Relaxed structures: Hf3Ge2

One point defect at a time was put into Hf3Ge2: Ge vacancy; Hf vacancy (4-fold site); Hf vacancy (6-fold site). The perfect cell has 30 atoms. Its lattice was held, and the atoms relaxed.

A neutral Ge vacancy in Hf3Ge2 (P4/mbm), 30-atom cell, relaxed in PBEsol (VASP):
{"group": "Amm2", "cell": {"a": 10.949, "b": 10.007, "c": 10.007}, "sites": [["Ge", "2a", 0, 0, 0.8767], ["Ge", "4c", 0.3308, 0, 0.1295], ["Ge", "4c", 0.333, 0, 0.8685], ["Ge", "4d", 0, 0.13, 0.5016], ["Ge", "8f", 0.3319, 0.1302, 0.4995], ["Hf", "2b", 0.5, 0, 0.3283], ["Hf", "2b", 0.5, 0, 0.6696], ["Hf", "4c", 0.1643, 0, 0.329], ["Hf", "4c", 0.1648, 0, 0.6711], ["Hf", "4d", 0, 0.2464, 0.2507], ["Hf", "4e", 0.5, 0.1708, 0.9989], ["Hf", "8f", 0.1647, 0.1699, 0.9993], ["Hf", "8f", 0.3292, 0.2496, 0.2503]]}

A neutral Hf vacancy (4-fold site) in Hf3Ge2 (P4/mbm), 30-atom cell, relaxed in PBEsol (VASP):
{"group": "P4/m", "cell": {"a": 7.076, "c": 10.949}, "sites": [["Ge", "4j", 0.1254, 0.3666, 0], ["Ge", "8l", 0.1296, 0.3688, 0.332], ["Hf", "1c", 0.5, 0.5, 0], ["Hf", "2g", 0, 0, 0.3497], ["Hf", "2h", 0.5, 0.5, 0.3262], ["Hf", "4k", 0.1728, 0.6681, 0.5], ["Hf", "8l", 0.1717, 0.6706, 0.165]]}

A neutral Hf vacancy (6-fold site) in Hf3Ge2 (P4/mbm), 30-atom cell, relaxed in PBEsol (VASP):
{"group": "Amm2", "cell": {"a": 10.949, "b": 10.007, "c": 10.007}, "sites": [["Ge", "2b", 0.5, 0, 0.1305], ["Ge", "2b", 0.5, 0, 0.8709], ["Ge", "4c", 0.1555, 0, 0.8605], ["Ge", "4c", 0.1694, 0, 0.1272], ["Ge", "4e", 0.5, 0.1306, 0.5025], ["Ge", "8f", 0.165, 0.1287, 0.5024], ["Hf", "2a", 0, 0, 0.3246], ["Hf", "4c", 0.3327, 0, 0.6727], ["Hf", "4c", 0.3331, 0, 0.3311], ["Hf", "4d", 0, 0.1708, 0.0021], ["Hf", "4e", 0.5, 0.2499, 0.2507], ["Hf", "8f", 0.167, 0.2492, 0.251], ["Hf", "8f", 0.3317, 0.171, 0.9991]]}
